Computed properties of CdMnP2 (P4/nmm)

CdMnP2 was modelled from MgMnSb2 (Cmme; itself made from CaMnBi2 by substitution) by replacing Mg by Cd, then replacing Sb by Bi, then replacing Bi by P.

Method
PBEsol: plane-wave DFT (VASP), gave the structure

Computing times, on virtual CPUs of a shared server
Method | k-points | One run
PBEsol (VASP) | 10×10×5 | 3.9 min on 4 CPUs
One run is the wall time to compute the 8-atom cell from scratch, at fixed geometry with those k-points, plus any analysis of its bands, orbitals and charges, which differs between methods.

A machine-learned potential finds that this structure, once disturbed, distorts and gains at least 111 meV per atom. The density of states is a broadened average over interpolated bands, and can be 20% or more from the value at the Fermi level itself. The formation energy's elemental references include antiferromagnetic fcc Mn and orthorhombic P. Bulk CdMnP2 was computed with one antiparallel order, which can lower its symmetry. At its relaxed geometry under PBEsol, the parallel order ends about 70 meV per magnetic atom lower, so the moment, gap and stability given are not the ground state's.

Structure
The crystal is tetragonal (P4/nmm). Its primitive cell in fractional coordinates:
a, b, c = 3.769, 3.769, 8.875 Å; α, β, γ = 90°, 90°, 90°
Cd 0.25 0.75 0.2419
Cd 0.75 0.25 0.7581
Mn 0.25 0.25 0.5
Mn 0.75 0.75 0.5
P 0.25 0.25 0
P 0.75 0.75 0
P 0.25 0.75 0.6313
P 0.75 0.25 0.3687

Properties
Property | PBEsol
Formation energy (eV/atom) | 0.017
Volume per atom (Å³) | 15.76
Density of states at E_F (states/eV per atom) | 0.95

It has no band gap in PBEsol, and the states at the Fermi level are mainly Mn d. The machine-learned potential SevenNet-0 has no result, as it relaxes the crystal to another structure.